Relaxed structures: ZrInSb2

In ZrInSb2, one Zr atom in 6 was replaced by Ti or Y. All runs used one cell of 24 atoms, in which the atoms and the lattice relaxed.

ZrInSb2 (Amm2), relaxed in r2SCAN+rVV10:
{"group": "Amm2", "cell": {"a": 4.31, "b": 4.011, "c": 11.452}, "sites": [["In", "2b", 0.5, 0, 0.8129], ["Sb", "2a", 0, 0, 0.2893], ["Sb", "2b", 0.5, 0, 0.5668], ["Zr", "2a", 0, 0, 0.0002]]}

Ti substituting for Zr in ZrInSb2 (Amm2), 1 in 6, relaxed in r2SCAN:
{"group": "Imm2", "cell": {"a": 8.627, "b": 12.056, "c": 11.472}, "sites": [["In", "4c", 0.2467, 0, 0.8151], ["In", "8e", 0.2492, 0.1666, 0.3122], ["Sb", "2a", 0, 0, 0.2891], ["Sb", "2b", 0, 0.5, 0.7911], ["Sb", "4c", 0.2486, 0, 0.5675], ["Sb", "4d", 0, 0.1674, 0.79], ["Sb", "4d", 0, 0.3343, 0.2905], ["Sb", "8e", 0.2448, 0.163, 0.0656], ["Ti", "2a", 0, 0, 0.9947], ["Zr", "2b", 0, 0.5, 0.5006], ["Zr", "4d", 0, 0.1683, 0.5004], ["Zr", "4d", 0, 0.3336, 0.0007]]}

Ti substituting for Zr in ZrInSb2 (Amm2), 1 in 6, relaxed in PBEsol:
{"group": "Imm2", "cell": {"a": 8.588, "b": 11.871, "c": 11.263}, "sites": [["In", "4c", 0.2459, 0, 0.8195], ["In", "8e", 0.249, 0.1664, 0.3168], ["Sb", "2a", 0, 0, 0.2803], ["Sb", "2b", 0, 0.5, 0.7861], ["Sb", "4c", 0.2482, 0, 0.5673], ["Sb", "4d", 0, 0.1677, 0.7857], ["Sb", "4d", 0, 0.3347, 0.2859], ["Sb", "8e", 0.2449, 0.1632, 0.0659], ["Ti", "2a", 0, 0, 0.9966], ["Zr", "2b", 0, 0.5, 0.5009], ["Zr", "4d", 0, 0.1688, 0.5009], ["Zr", "4d", 0, 0.3338, 0.0011]]}

Ti substituting for Zr in ZrInSb2 (Amm2), 1 in 6, relaxed in r2SCAN+rVV10:
{"group": "Imm2", "cell": {"a": 8.596, "b": 11.993, "c": 11.407}, "sites": [["In", "4c", 0.2464, 0, 0.184], ["In", "8e", 0.2491, 0.1666, 0.687], ["Sb", "2a", 0, 0, 0.7131], ["Sb", "2b", 0, 0.5, 0.2101], ["Sb", "4c", 0.2484, 0, 0.4325], ["Sb", "4d", 0, 0.1676, 0.2111], ["Sb", "4d", 0, 0.3345, 0.7107], ["Sb", "8e", 0.2446, 0.163, 0.9342], ["Ti", "2a", 0, 0, 0.0045], ["Zr", "2b", 0, 0.5, 0.4992], ["Zr", "4d", 0, 0.1686, 0.4992], ["Zr", "4d", 0, 0.3338, 0.9991]]}

Y substituting for Zr in ZrInSb2 (Amm2), 1 in 6, relaxed in r2SCAN:
{"group": "Imm2", "cell": {"a": 8.709, "b": 12.119, "c": 11.614}, "sites": [["In", "4c", 0.2494, 0.5, 0.311], ["In", "8e", 0.25, 0.1666, 0.3098], ["Sb", "2a", 0, 0, 0.3002], ["Sb", "2b", 0, 0.5, 0.791], ["Sb", "4c", 0.2469, 0.5, 0.0669], ["Sb", "4d", 0, 0.1655, 0.7862], ["Sb", "4d", 0, 0.3326, 0.2922], ["Sb", "8e", 0.2425, 0.3272, 0.5654], ["Y", "2a", 0, 0, 0.0139], ["Zr", "2b", 0, 0.5, 0.5005], ["Zr", "4d", 0, 0.1641, 0.5006], ["Zr", "4d", 0, 0.3356, 0.9975]]}

Y substituting for Zr in ZrInSb2 (Amm2), 1 in 6, relaxed in PBEsol:
{"group": "Imm2", "cell": {"a": 8.694, "b": 11.909, "c": 11.377}, "sites": [["In", "4c", 0.2493, 0.5, 0.6834], ["In", "8e", 0.25, 0.1667, 0.6851], ["Sb", "2a", 0, 0, 0.7036], ["Sb", "2b", 0, 0.5, 0.2149], ["Sb", "4c", 0.2475, 0.5, 0.9327], ["Sb", "4d", 0, 0.1656, 0.2189], ["Sb", "4d", 0, 0.3329, 0.7143], ["Sb", "8e", 0.2425, 0.3275, 0.4346], ["Y", "2a", 0, 0, 0.9876], ["Zr", "2b", 0, 0.5, 0.4992], ["Zr", "4d", 0, 0.1638, 0.4994], ["Zr", "4d", 0, 0.3353, 0.0015]]}

Y substituting for Zr in ZrInSb2 (Amm2), 1 in 6, relaxed in r2SCAN+rVV10:
{"group": "Imm2", "cell": {"a": 8.68, "b": 12.055, "c": 11.539}, "sites": [["In", "4c", 0.2493, 0.5, 0.3122], ["In", "8e", 0.2499, 0.3334, 0.8108], ["Sb", "2a", 0, 0, 0.299], ["Sb", "2b", 0, 0.5, 0.7895], ["Sb", "4c", 0.247, 0.5, 0.0673], ["Sb", "4d", 0, 0.1653, 0.7849], ["Sb", "4d", 0, 0.3325, 0.29], ["Sb", "8e", 0.2425, 0.3275, 0.5656], ["Y", "2a", 0, 0, 0.0136], ["Zr", "2b", 0, 0.5, 0.5009], ["Zr", "4d", 0, 0.164, 0.5008], ["Zr", "4d", 0, 0.3353, 0.9983]]}
